Trigonal La2YAlO6 from first principles

This crystal was modelled from La2YScO6 (P3m1; itself made from La2O3 by substitution) by replacing Sc by Al.

How was it computed?
We optimised the atoms and lattice with plane-wave PBEsol in VASP, keeping the symmetry. We then ran r2SCAN+rVV10 (VASP) on the result. For comparison we relaxed it with the machine-learned potential SevenNet-l3i5.

Computing times, on virtual CPUs of a shared server
Method | k-points | One run
PBEsol (VASP) | 10×10×3 | 2.3 min on 4 CPUs
r2SCAN+rVV10 (VASP) | 10×10×3 | 16 min on 2 CPUs
SevenNet-l3i5 | n/a | 1.1 s on 1 CPU
One run is the wall time to compute the 10-atom cell from scratch, at fixed geometry with those k-points, plus any analysis of its bands, orbitals and charges, which differs between methods.

A machine-learned potential finds that this structure, once disturbed, distorts and gains at least 213 meV per atom. In PBEsol, the valence edge lies off the points of symmetry and was only roughly located, which at times puts the hole mass 10% or more off.

Where are the atoms?
The crystal is trigonal (P3m1). Its primitive cell in extended XYZ format, in Å:
10
Lattice="3.6985 0 0 -1.8493 3.203 0 0 0 11.5724" pbc="T T T"
O 0 0 2.028
O 1.849 1.068 3.891
O 0 2.135 11.412
O 0 0 8.151
O 1.849 1.068 9.83
O 0 2.135 5.921
Al 0 0 9.946
Y 0 0 4.209
La 1.849 1.068 1.07
La 1.849 1.068 7.189

Y has 7 O at 2.16 to 2.74 Å; Al has 4 O at 1.80 to 2.14 Å.

What does the calculation predict?
Property | Method and value
Band gap (eV) | PBEsol gives 2.73, r2SCAN+rVV10 gives 3.33
Formation energy (eV/atom) | PBEsol gives −3.171, SevenNet-l3i5 gives −3.059
Volume per atom (Å³) | PBEsol gives 13.71, SevenNet-l3i5 gives 14.47
Harmonic-mean electron mass (m_e) | PBEsol gives 0.603
Harmonic-mean hole mass (m_e) | PBEsol gives 3.89

In PBEsol the gap is indirect; the valence edge is mainly O p.

What is known of its stability?
At 0 K, SevenNet-l3i5 finds it unstable, with imaginary vibration at the zone centre (down to 123i cm⁻¹).